Relaxed structures: C5H3ClN2O2

Hydrostatic pressure was applied to C5H3ClN2O2. The atoms and the lattice relaxed at each pressure.

C5H3ClN2O2 (P1), relaxed in rVV10 (our DFT code):
13
Lattice="3.7198 -0.0343 0.0073 1.3494 5.6163 0.0236 0.0485 0.6786 6.9607" pbc="T T T"
C 1.761 4.279 0.109
C 0.226 0.826 1.082
H 3.625 1.835 1.089
N 2.35 3.738 1.181
C 0.86 0.267 2.196
C 2.578 4.536 2.235
H 3.058 4.092 3.105
N 1.156 1.097 3.364
O 0.634 2.224 3.434
O 1.923 0.629 4.229
Cl 1.522 3.876 5.736
H 3.289 1.021 6.054
C 0.054 0.681 6.945

C5H3ClN2O2 (P1), relaxed in vdW-DF3-opt1 (Quantum ESPRESSO):
13
Lattice="3.6329 -0.0418 0.029 1.3061 5.5853 0.0222 0.0869 0.6637 6.9334" pbc="T T T"
C 1.715 4.249 0.107
C 0.22 0.825 1.082
H 3.528 1.83 1.116
N 2.3 3.709 1.179
C 0.852 0.261 2.193
C 2.527 4.501 2.232
H 3.009 4.058 3.106
N 1.147 1.084 3.358
O 0.641 2.21 3.421
O 1.897 0.608 4.221
Cl 1.514 3.839 5.716
H 3.237 1 6.044
C 0.09 0.666 6.918

C5H3ClN2O2 (P1), relaxed in LDA (VASP):
13
Lattice="3.5712 -0.0522 0.0324 1.2667 5.4635 0.0493 0.0911 0.6817 6.7807" pbc="T T T"
C 1.677 4.142 0.106
C 0.197 0.819 1.058
H 3.418 1.815 1.105
N 2.274 3.618 1.168
C 0.841 0.267 2.157
C 2.496 4.399 2.215
H 2.995 3.961 3.089
N 1.131 1.077 3.304
O 0.621 2.195 3.375
O 1.886 0.607 4.16
Cl 1.485 3.763 5.579
H 3.146 1.002 5.878
C 3.651 0.633 6.779

C5H3ClN2O2 (P1), relaxed in r2SCAN+rVV10 (our DFT code):
13
Lattice="3.6635 -0.0308 0.0204 1.3342 5.63 0.0157 0.073 0.6645 6.9336" pbc="T T T"
C 1.744 4.293 0.116
C 0.236 0.82 1.075
H 3.592 1.83 1.09
N 2.317 3.757 1.186
C 0.851 0.263 2.189
C 2.546 4.552 2.229
H 3.017 4.114 3.099
N 1.14 1.091 3.346
O 0.632 2.204 3.4
O 1.883 0.628 4.206
Cl 1.525 3.881 5.734
H 3.285 1.001 6.038
C 1.426 6.292 6.935

C5H3ClN2O2 (P1), relaxed in HSE06+D3(BJ) (our DFT code):
13
Lattice="3.8151 0.007 -0.0442 1.4476 5.6741 -0.0383 -0.0401 0.631 7.0393" pbc="T T T"
C 5.248 5.665 -0.064
C 1.858 4.336 0.079
C 0.21 0.808 1.1
H 3.698 1.848 1.056
N 2.464 3.817 1.132
C 0.858 0.264 2.197
C 2.692 4.61 2.169
H 3.188 4.18 3.028
N 1.149 1.09 3.352
O 0.644 2.191 3.405
O 1.886 0.632 4.201
Cl 1.535 3.896 5.808
H 3.262 0.98 6.125

C5H3ClN2O2 (P1), relaxed in optB88-vdW (SIESTA):
13
Lattice="3.5177 -0.0506 0.0265 1.2509 5.6279 -0.0059 0.0789 0.6354 7.0767" pbc="T T T"
C 1.652 4.275 0.082
C 0.206 0.843 1.104
H 3.399 1.86 1.135
N 2.218 3.706 1.179
C 0.82 0.253 2.239
C 2.428 4.509 2.252
H 2.892 4.051 3.153
N 1.113 1.07 3.425
O 0.637 2.236 3.478
O 1.837 0.559 4.324
Cl 1.457 3.829 5.809
H 3.127 0.987 6.154
C 3.598 0.598 7.084

C5H3ClN2O2 (P1), at 2 GPa, relaxed in vdW-DF3-opt1 (Quantum ESPRESSO):
13
Lattice="3.4593 -0.0575 0.0728 1.2187 5.4704 0.0711 0.166 0.6922 6.7837" pbc="T T T"
C 1.613 4.151 0.127
C 0.226 0.839 1.052
H 3.365 1.829 1.132
N 2.175 3.601 1.207
C 0.836 0.265 2.167
C 2.404 4.388 2.261
H 2.87 3.94 3.139
N 1.133 1.077 3.328
O 0.641 2.209 3.396
O 1.872 0.59 4.194
Cl 1.484 3.768 5.594
H 3.166 1.045 5.903
C 0.179 0.716 6.734

C5H3ClN2O2 (P1), at 2 GPa, relaxed in LDA (VASP):
13
Lattice="3.4054 -0.0696 0.0765 1.1789 5.3732 0.0897 0.1707 0.7022 6.668" pbc="T T T"
C 1.579 4.063 0.127
C 0.207 0.831 1.034
H 3.269 1.811 1.125
N 2.148 3.53 1.198
C 0.826 0.268 2.14
C 2.369 4.305 2.247
H 2.85 3.863 3.127
N 1.117 1.068 3.284
O 0.622 2.194 3.355
O 1.857 0.587 4.145
Cl 1.46 3.704 5.494
H 3.093 1.034 5.778
C 0.176 0.724 6.606

C5H3ClN2O2 (P1), at 2 GPa, relaxed in r2SCAN+rVV10 (our DFT code):
13
Lattice="3.4885 -0.0458 0.062 1.2477 5.5016 0.0656 0.1486 0.694 6.7798" pbc="T T T"
C 1.643 4.182 0.135
C 0.238 0.834 1.045
H 3.424 1.829 1.105
N 2.194 3.638 1.212
C 0.834 0.267 2.162
C 2.423 4.426 2.256
H 2.88 3.984 3.13
N 1.126 1.084 3.315
O 0.629 2.202 3.375
O 1.862 0.612 4.176
Cl 1.495 3.801 5.605
H 3.205 1.047 5.892
C 0.173 0.713 6.732

C5H3ClN2O2 (P1), at 2 GPa, relaxed in HSE06+D3(BJ) (our DFT code):
13
Lattice="3.5617 -0.0231 0.0297 1.3097 5.5216 0.0338 0.0924 0.6712 6.8203" pbc="T T T"
C 1.704 4.201 0.112
C 0.227 0.827 1.054
H 3.479 1.841 1.081
N 2.27 3.669 1.18
C 0.837 0.268 2.162
C 2.498 4.455 2.22
H 2.964 4.016 3.088
N 1.129 1.084 3.314
O 0.638 2.19 3.371
O 1.858 0.615 4.164
Cl 1.507 3.802 5.63
H 3.191 1.031 5.923
C 0.101 0.682 6.789

C5H3ClN2O2 (P1), at 2 GPa, relaxed in optB88-vdW (SIESTA):
13
Lattice="3.4117 -0.0494 0.0713 1.2151 5.5253 0.0555 0.161 0.6798 6.894" pbc="T T T"
C 1.603 4.193 0.113
C 0.223 0.862 1.067
H 3.314 1.88 1.145
N 2.153 3.618 1.214
C 0.822 0.265 2.202
C 2.372 4.417 2.284
H 2.824 3.958 3.187
N 1.124 1.073 3.381
O 0.648 2.239 3.446
O 1.855 0.559 4.271
Cl 1.476 3.785 5.67
H 3.119 1.064 5.984
C 0.174 0.717 6.839

C5H3ClN2O2 (P1), at 4 GPa, relaxed in vdW-DF3-opt1 (Quantum ESPRESSO):
13
Lattice="3.3589 -0.0659 0.0957 1.1696 5.3968 0.1009 0.2082 0.7111 6.6941" pbc="T T T"
C 1.555 4.089 0.14
C 0.226 0.847 1.035
H 3.265 1.828 1.141
N 2.106 3.536 1.222
C 0.826 0.269 2.15
C 2.335 4.317 2.277
H 2.797 3.869 3.155
N 1.126 1.072 3.308
O 0.641 2.207 3.38
O 1.859 0.577 4.174
Cl 1.466 3.725 5.523
H 3.116 1.075 5.819
C 0.224 0.749 6.626

C5H3ClN2O2 (P1), at 4 GPa, relaxed in LDA (VASP):
13
Lattice="3.3131 -0.0769 0.1003 1.1342 5.3123 0.1171 0.215 0.7192 6.5903" pbc="T T T"
C 1.526 4.013 0.14
C 0.208 0.838 1.02
H 3.178 1.81 1.137
N 2.084 3.475 1.215
C 0.818 0.271 2.126
C 2.306 4.247 2.264
H 2.783 3.804 3.144
N 1.112 1.064 3.267
O 0.626 2.194 3.341
O 1.846 0.576 4.128
Cl 1.449 3.669 5.436
H 3.056 1.062 5.709
C 0.225 0.753 6.512

C5H3ClN2O2 (P1), at 4 GPa, relaxed in r2SCAN+rVV10 (our DFT code):
13
Lattice="3.3871 -0.0518 0.0856 1.2024 5.4257 0.0934 0.1928 0.7103 6.6884" pbc="T T T"
C 1.586 4.119 0.145
C 0.238 0.843 1.028
H 3.323 1.831 1.115
N 2.127 3.569 1.225
C 0.825 0.27 2.144
C 2.359 4.353 2.269
H 2.811 3.91 3.142
N 1.121 1.079 3.295
O 0.632 2.2 3.359
O 1.852 0.598 4.155
Cl 1.479 3.754 5.53
H 3.154 1.078 5.808
C 0.219 0.743 6.623

C5H3ClN2O2 (P1), at 4 GPa, relaxed in HSE06+D3(BJ) (our DFT code):
13
Lattice="3.4376 -0.035 0.0617 1.2474 5.4362 0.0706 0.1512 0.694 6.709" pbc="T T T"
C 1.631 4.128 0.128
C 0.23 0.837 1.032
H 3.361 1.839 1.094
N 2.183 3.591 1.201
C 0.827 0.272 2.142
C 2.412 4.372 2.241
H 2.869 3.932 3.111
N 1.122 1.08 3.291
O 0.64 2.189 3.351
O 1.845 0.604 4.141
Cl 1.49 3.751 5.541
H 3.138 1.063 5.822
C 0.165 0.719 6.654

C5H3ClN2O2 (P1), at 4 GPa, relaxed in optB88-vdW (SIESTA):
13
Lattice="3.342 -0.0513 0.0964 1.188 5.4525 0.0919 0.2095 0.7062 6.784" pbc="T T T"
C 1.569 4.133 0.131
C 0.229 0.872 1.045
H 3.249 1.886 1.152
N 2.11 3.556 1.233
C 0.822 0.273 2.179
C 2.334 4.352 2.301
H 2.783 3.894 3.203
N 1.129 1.074 3.353
O 0.654 2.239 3.425
O 1.861 0.556 4.238
Cl 1.484 3.749 5.587
H 3.104 1.107 5.882
C 0.227 0.757 6.708

C5H3ClN2O2 (P1), at 6 GPa, relaxed in r2SCAN+D3(BJ) (our DFT code):
13
Lattice="3.3279 -0.0559 0.0963 1.1751 5.3717 0.1103 0.2115 0.7206 6.6302" pbc="T T T"
C 1.554 4.073 0.15
C 0.234 0.846 1.017
H 3.258 1.827 1.117
N 2.089 3.523 1.231
C 0.818 0.273 2.132
C 2.32 4.304 2.275
H 2.77 3.862 3.147
N 1.114 1.076 3.28
O 0.63 2.198 3.347
O 1.84 0.591 4.139
Cl 1.468 3.718 5.482
H 3.115 1.094 5.753
C 0.237 0.761 6.553

C5H3ClN2O2 (P1), at 6 GPa, relaxed in rVV10 (our DFT code):
13
Lattice="3.3478 -0.0612 0.0936 1.1734 5.3786 0.117 0.2054 0.7303 6.667" pbc="T T T"
C 1.554 4.076 0.148
C 0.233 0.853 1.023
H 3.269 1.834 1.122
N 2.093 3.519 1.236
C 0.822 0.275 2.144
C 2.323 4.303 2.291
H 2.773 3.855 3.168
N 1.122 1.08 3.302
O 0.631 2.22 3.377
O 1.861 0.587 4.173
Cl 1.465 3.723 5.502
H 3.118 1.109 5.782
C 0.228 0.774 6.587

C5H3ClN2O2 (P1), at 6 GPa, relaxed in vdW-DF3-opt1 (Quantum ESPRESSO):
13
Lattice="3.2866 -0.0707 0.112 1.1363 5.3435 0.1231 0.2372 0.7255 6.6263" pbc="T T T"
C 1.514 4.045 0.149
C 0.224 0.853 1.022
H 3.188 1.827 1.148
N 2.058 3.489 1.234
C 0.82 0.272 2.136
C 2.29 4.268 2.287
H 2.749 3.821 3.165
N 1.121 1.068 3.291
O 0.643 2.205 3.366
O 1.849 0.568 4.157
Cl 1.453 3.693 5.471
H 3.075 1.098 5.757
C 0.253 0.772 6.545

C5H3ClN2O2 (P1), at 6 GPa, relaxed in LDA (VASP):
13
Lattice="3.2419 -0.0819 0.1168 1.1009 5.2656 0.1354 0.2441 0.7292 6.5356" pbc="T T T"
C 1.485 3.974 0.149
C 0.208 0.843 1.009
H 3.105 1.81 1.145
N 2.035 3.434 1.226
C 0.811 0.273 2.115
C 2.259 4.202 2.274
H 2.733 3.76 3.154
N 1.106 1.06 3.254
O 0.629 2.192 3.331
O 1.834 0.564 4.116
Cl 1.437 3.639 5.395
H 3.02 1.08 5.66
C 0.256 0.772 6.446

C5H3ClN2O2 (P1), at 6 GPa, relaxed in r2SCAN+rVV10 (our DFT code):
13
Lattice="3.3146 -0.0568 0.1014 1.169 5.3691 0.1145 0.221 0.7232 6.6208" pbc="T T T"
C 1.546 4.071 0.153
C 0.235 0.848 1.016
H 3.246 1.83 1.123
N 2.079 3.52 1.234
C 0.818 0.273 2.131
C 2.313 4.3 2.278
H 2.763 3.858 3.151
N 1.116 1.075 3.278
O 0.633 2.198 3.346
O 1.842 0.588 4.137
Cl 1.466 3.719 5.475
H 3.111 1.1 5.746
C 0.247 0.766 6.542

C5H3ClN2O2 (P1), at 6 GPa, relaxed in HSE06+D3(BJ) (our DFT code):
13
Lattice="3.3518 -0.0418 0.0834 1.2063 5.3744 0.0955 0.1902 0.7085 6.6328" pbc="T T T"
C 1.582 4.076 0.138
C 0.231 0.843 1.018
H 3.277 1.838 1.104
N 2.124 3.535 1.213
C 0.82 0.274 2.128
C 2.355 4.312 2.253
H 2.806 3.872 3.124
N 1.117 1.075 3.274
O 0.642 2.186 3.339
O 1.836 0.592 4.123
Cl 1.475 3.714 5.481
H 3.098 1.088 5.753
C 0.206 0.745 6.562

C5H3ClN2O2 (P1), at 6 GPa, relaxed in optB88-vdW (SIESTA):
13
Lattice="3.2869 -0.0532 0.1149 1.1659 5.3963 0.117 0.2446 0.7231 6.7037" pbc="T T T"
C 1.54 4.086 0.143
C 0.232 0.878 1.03
H 3.194 1.888 1.159
N 2.075 3.509 1.246
C 0.822 0.278 2.161
C 2.305 4.302 2.312
H 2.752 3.846 3.212
N 1.133 1.073 3.331
O 0.659 2.237 3.41
O 1.864 0.552 4.213
Cl 1.487 3.717 5.526
H 3.086 1.135 5.81
C 0.265 0.783 6.613
